Computed properties of Ta3VTe8 (P3m1)

Ta3VTe8 was derived from Nb3VSe8 (P3m1; itself made from NbSe2 by substitution) by replacing Nb by Ta, then replacing Se by Te.

Our DFT code relaxed the cell in PBE+D3(BJ), with our DFT code's soft PAW datasets, plane waves to 420 eV, Gaussian smearing of 0.1 eV.

Computing times, on virtual CPUs of a shared Intel Xeon (Granite Rapids) server
Method | k-points | One run
PBE+D3(BJ) (our DFT code) | 10×10×1 | 2.4 min on 2 CPUs
revTPSS (VASP) | 10×10×1 | not given
One run is the wall time to compute the 12-atom cell from scratch, at fixed geometry with those k-points, plus any analysis of its bands, orbitals and charges, which differs between methods.

The density of states is a broadened average over interpolated bands, and can be 20% or more from the value at the Fermi level itself. The spins were started parallel, and another order may lie lower.

data_Ta3VTe8
_symmetry_space_group_name_H-M 'P3m1'
_symmetry_Int_Tables_number 156
_cell_length_a 3.627
_cell_length_b 3.627
_cell_length_c 26.287
_cell_angle_alpha 90
_cell_angle_beta 90
_cell_angle_gamma 120
loop_
_atom_site_label
_atom_site_fract_x
_atom_site_fract_y
_atom_site_fract_z
V1 0 0 0.2476
Te1 0.6667 0.3333 0.933
Te2 0.3333 0.6667 0.6823
Te3 0.3333 0.6667 0.3128
Te4 0.6667 0.3333 0.0724
Te5 0.3333 0.6667 0.8218
Te6 0.3333 0.6667 0.1838
Te7 0 0 0.4272
Te8 0 0 0.567
Ta1 0 0 0.0026
Ta2 0.6667 0.3333 0.4971
Ta3 0 0 0.7524

Property | PBE+D3(BJ)
Formation energy (eV/atom) | −0.314
Spin moment per atom (μB) | 0.06
Volume per atom (Å³) | 24.95
Density of states within 0.4 eV of E_F (states/eV per atom) | 0.67

It has no band gap in PBE+D3(BJ), and the states at the Fermi level are mainly Ta d and Te p. The hybrid HSE06 in our DFT code has no result, as its electronic state failed the program's own checks.